Relaxed structures: YAgHfS4

In YAgHfS4, every Hf atom was replaced by Ti or Zr. Each began in the structure of YAgHfS4, and the atoms and the lattice relaxed within its symmetry.

YAgHfS4 (Imma), relaxed in PBEsol:
{"group": "Imma", "cell": {"a": 7.468, "b": 7.779, "c": 10.867}, "sites": [["Ag", "4e", 0, 0.25, 0.6293], ["Hf", "4c", 0.25, 0.25, 0.25], ["S", "8h", 0, 0.0249, 0.25], ["S", "8i", 0.2461, 0.25, 0.0185], ["Y", "4a", 0, 0, 0]]}

YAgTiS4 (Imma), held on the lattice of YAgHfS4, relaxed in r2SCAN:
{"group": "Imma", "cell": {"a": 7.558, "b": 7.888, "c": 11.006}, "sites": [["Ag", "4e", 0, 0.25, 0.6271], ["S", "8h", 0, 0.0368, 0.2504], ["S", "8i", 0.2456, 0.25, 0.0275], ["Ti", "4c", 0.25, 0.25, 0.25], ["Y", "4a", 0, 0, 0]]}

YAgTiS4 (Imma), held on the lattice of YAgHfS4, relaxed in PBEsol:
{"group": "Imma", "cell": {"a": 7.468, "b": 7.779, "c": 10.867}, "sites": [["Ag", "4e", 0, 0.25, 0.6277], ["S", "8h", 0, 0.0349, 0.2516], ["S", "8i", 0.2479, 0.25, 0.0264], ["Ti", "4c", 0.25, 0.25, 0.25], ["Y", "4a", 0, 0, 0]]}
